Computed properties of V3FeN (Cmcm)

This crystal was derived from V3GaN (Cmcm) by replacing Ga by Fe.

We optimised the atoms and lattice with plane-wave r2SCAN in our DFT code, keeping the symmetry. For comparison we relaxed it with the hybrid HSE06 (our DFT code), PBEsol (Quantum ESPRESSO) and the machine-learned potential MACE-MPA-0.

Computing times, on virtual CPUs of a shared AMD EPYC server
Method | k-points | One run
r2SCAN (our DFT code) | 11×11×4 | 2 min on 1 CPU
PBEsol (Quantum ESPRESSO) | 11×11×4 | not given
r2SCAN+rVV10 (our DFT code) | 11×11×4 | 92 s on 1 CPU
HSE06 (our DFT code) | 10×10×4 | 99 s on 8 CPUs
MACE-MPA-0 | n/a | under 1 s on 1 CPU
One run is the wall time to compute the 10-atom cell from scratch, at fixed geometry with those k-points, plus any analysis of its bands, orbitals and charges, which differs between methods.

The properties listed below are for a state with no moment on Fe. HSE06 tends to make a metal's bands too wide and its moments too large, so a GGA is often nearer to measurement. The density of states is a broadened average over interpolated bands, and can be 20% or more from the value at the Fermi level itself.

The crystal is orthorhombic (Cmcm). Its primitive cell in POSCAR format:
V3FeN
1.0
1.4159 -4.9939 0
1.4159 4.9939 0
0 0 7.7129
N V Fe
2 6 2
Direct
0 0 0
0 0 0.5
0.9481 0.0519 0.25
0.0519 0.9481 0.75
0.6329 0.3671 0.0527
0.3671 0.6329 0.9473
0.3671 0.6329 0.5527
0.6329 0.3671 0.4473
0.2556 0.7444 0.25
0.7444 0.2556 0.75

Property | Method and value
Formation energy (eV/atom) | r2SCAN gives −0.554, HSE06 gives −0.376, PBEsol gives −0.687, MACE-MPA-0 gives −0.569
Volume per atom (Å³) | r2SCAN gives 10.91, HSE06 gives 10.69, PBEsol gives 10.73, MACE-MPA-0 gives 10.93
Bulk modulus (GPa) | MACE-MPA-0 gives 174
Density of states at E_F (states/eV per atom) | r2SCAN gives 0.93, HSE06 gives 0.59, PBEsol gives 1.00

It has no band gap in r2SCAN, and the states at the Fermi level are mainly V d and Fe d. It has none in HSE06 either.

At 0 K, MACE-MPA-0 finds no imaginary vibration in a supercell of 80 atoms.